Relaxed structures: SF6

In SF6 at 8 GPa, every S atom was replaced by Se or Te. Each began in the structure of SF6, and the atoms and the lattice relaxed at 8 GPa within its symmetry.

SF6 (Im-3m), at 8 GPa, relaxed in HSE06+D3 (VASP):
{"group": "Im-3m", "cell": {"a": 5.328}, "sites": [["F", "12e", 0, 0, 0.2907], ["S", "2a", 0, 0, 0]]}

SF6 (Im-3m), at 8 GPa, relaxed in rVV10 (our DFT code):
{"group": "Im-3m", "cell": {"a": 5.377}, "sites": [["F", "12e", 0, 0, 0.2955], ["S", "2a", 0, 0, 0]]}

SF6 (Im-3m), at 8 GPa, relaxed in r2SCAN+D3(BJ) (our DFT code):
{"group": "Im-3m", "cell": {"a": 5.331}, "sites": [["F", "12e", 0, 0, 0.2924], ["S", "2a", 0, 0, 0]]}

SeF6 (Im-3m), at 8 GPa, relaxed in HSE06+D3 (VASP):
{"group": "Im-3m", "cell": {"a": 5.559}, "sites": [["F", "12e", 0, 0, 0.3022], ["Se", "2a", 0, 0, 0]]}

SeF6 (Im-3m), at 8 GPa, relaxed in rVV10 (our DFT code):
{"group": "Im-3m", "cell": {"a": 5.609}, "sites": [["F", "12e", 0, 0, 0.3072], ["Se", "2a", 0, 0, 0]]}

SeF6 (Im-3m), at 8 GPa, relaxed in r2SCAN+D3(BJ) (our DFT code):
{"group": "Im-3m", "cell": {"a": 5.55}, "sites": [["F", "12e", 0, 0, 0.3032], ["Se", "2a", 0, 0, 0]]}

SeF6 (Im-3m), at 8 GPa, relaxed in LDA (Quantum ESPRESSO):
{"group": "Im-3m", "cell": {"a": 5.495}, "sites": [["F", "12e", 0, 0, 0.3074], ["Se", "2a", 0, 0, 0]]}

TeF6 (Im-3m), at 8 GPa, relaxed in HSE06+D3 (VASP):
{"group": "Im-3m", "cell": {"a": 5.814}, "sites": [["F", "12e", 0, 0, 0.3108], ["Te", "2a", 0, 0, 0]]}

TeF6 (Im-3m), at 8 GPa, relaxed in rVV10 (our DFT code):
{"group": "Im-3m", "cell": {"a": 5.866}, "sites": [["F", "12e", 0, 0, 0.3156], ["Te", "2a", 0, 0, 0]]}

TeF6 (Im-3m), at 8 GPa, relaxed in r2SCAN+D3(BJ) (our DFT code):
{"group": "Im-3m", "cell": {"a": 5.811}, "sites": [["F", "12e", 0, 0, 0.3121], ["Te", "2a", 0, 0, 0]]}

TeF6 (Im-3m), at 8 GPa, relaxed in LDA (Quantum ESPRESSO):
{"group": "Im-3m", "cell": {"a": 5.841}, "sites": [["F", "12e", 0, 0, 0.3216], ["Te", "2a", 0, 0, 0]]}
